Relaxed structures: TiNb2

Films of TiNb2 with (001) faces were cut to different thicknesses. Each has the bulk's composition, and bare surfaces. Indices refer to the conventional cell of the ordered crystal (Cmcm). On the cubic axes of the simpler crystal in which Ti and Nb aren't told apart, (001) is of the type {110}. The in-plane lattice was held at the bulk's, and all atoms relaxed.

The (001) surface of TiNb2 (Cmcm), 4.7 Å film, relaxed in r2SCAN (VASP):
6
Lattice="6.7635 -0.0169 0 -0.8153 3.2362 0 0 0 15.373" pbc="T T F"
Nb 3.125 0.787 6.596
Nb 0.693 1.895 6.562
Ti 4.91 2.958 6.662
Ti 1.038 0.261 8.711
Nb 5.255 1.324 8.811
Nb 2.824 2.432 8.777

The (001) surface of TiNb2 (Cmcm), 4.7 Å film, relaxed in PBEsol (Quantum ESPRESSO):
6
Lattice="6.7369 -0.0022 0 -0.8052 3.196 0 0 0 15.373" pbc="T T F"
Nb 3.12 0.786 6.608
Nb 0.684 1.872 6.582
Ti 4.898 2.933 6.661
Ti 1.034 0.26 8.712
Nb 5.248 1.322 8.791
Nb 2.811 2.408 8.765

The (001) surface of TiNb2 (Cmcm), 7.1 Å film, relaxed in r2SCAN (VASP):
9
Lattice="6.7635 -0.0169 0 -0.8153 3.2362 0 0 0 17.746" pbc="T T F"
Nb 0.705 1.898 6.523
Nb 3.074 0.775 6.569
Ti 4.91 2.958 6.628
Ti 1.053 0.265 8.873
Nb 5.297 1.334 8.873
Nb 2.788 2.423 8.873
Ti 4.91 2.958 11.118
Nb 3.074 0.775 11.176
Nb 0.705 1.898 11.223

The (001) surface of TiNb2 (Cmcm), 7.1 Å film, relaxed in PBEsol (Quantum ESPRESSO):
9
Lattice="6.7369 -0.0022 0 -0.8052 3.196 0 0 0 17.746" pbc="T T F"
Nb 3.075 0.775 6.6
Nb 0.696 1.875 6.562
Ti 4.897 2.933 6.65
Ti 1.053 0.265 8.873
Nb 5.284 1.331 8.873
Nb 2.775 2.399 8.873
Nb 3.075 0.775 11.146
Ti 4.897 2.933 11.096
Nb 0.696 1.875 11.183

The (001) surface of TiNb2 (Cmcm), 9.5 Å film, relaxed in r2SCAN (VASP):
12
Lattice="6.7635 -0.0169 0 -0.8153 3.2362 0 0 0 20.119" pbc="T T F"
Nb 0.811 1.925 6.464
Nb 3.199 0.806 6.581
Ti 5.003 2.981 6.627
Ti 1.109 0.279 8.729
Nb 5.374 1.354 8.881
Nb 2.862 2.442 8.867
Nb 0.574 1.865 11.238
Nb 3.086 0.777 11.252
Ti 4.839 2.94 11.39
Ti 0.945 0.238 13.492
Nb 2.749 2.413 13.538
Nb 5.138 1.294 13.655

The (001) surface of TiNb2 (Cmcm), 9.5 Å film, relaxed in PBEsol (Quantum ESPRESSO):
12
Lattice="6.7369 -0.0022 0 -0.8052 3.196 0 0 0 20.119" pbc="T T F"
Nb 0.751 1.889 6.54
Nb 3.134 0.79 6.62
Ti 4.94 2.944 6.658
Ti 1.075 0.271 8.803
Nb 5.317 1.34 8.874
Nb 2.823 2.411 8.883
Nb 3.109 0.783 11.236
Nb 0.614 1.854 11.245
Ti 4.856 2.923 11.316
Ti 0.991 0.25 13.461
Nb 2.797 2.404 13.499
Nb 5.18 1.305 13.579

The (001) surface of TiNb2 (Cmcm), 11.9 Å film, relaxed in r2SCAN (VASP):
15
Lattice="6.7635 -0.0169 0 -0.8153 3.2362 0 0 0 22.492" pbc="T T F"
Nb 3.104 0.782 6.53
Nb 0.716 1.901 6.456
Ti 4.913 2.959 6.587
Ti 1.051 0.265 8.747
Nb 5.292 1.333 8.816
Nb 2.799 2.426 8.826
Nb 3.082 0.776 11.246
Nb 0.644 1.883 11.246
Ti 4.886 2.952 11.246
Ti 1.051 0.265 13.745
Nb 5.292 1.333 13.676
Nb 2.799 2.426 13.666
Ti 4.913 2.959 15.905
Nb 3.104 0.782 15.962
Nb 0.716 1.901 16.036

The (001) surface of TiNb2 (Cmcm), 11.9 Å film, relaxed in PBEsol (Quantum ESPRESSO):
15
Lattice="6.7369 -0.0022 0 -0.8052 3.196 0 0 0 22.492" pbc="T T F"
Nb 0.708 1.878 6.542
Nb 3.097 0.78 6.605
Ti 4.898 2.933 6.651
Ti 1.049 0.264 8.803
Nb 5.28 1.33 8.855
Nb 2.788 2.402 8.872
Nb 3.082 0.776 11.246
Nb 0.636 1.86 11.246
Ti 4.881 2.929 11.246
Nb 5.28 1.33 13.637
Nb 2.788 2.402 13.62
Ti 1.049 0.264 13.689
Ti 4.898 2.933 15.841
Nb 3.097 0.78 15.887
Nb 0.708 1.878 15.95
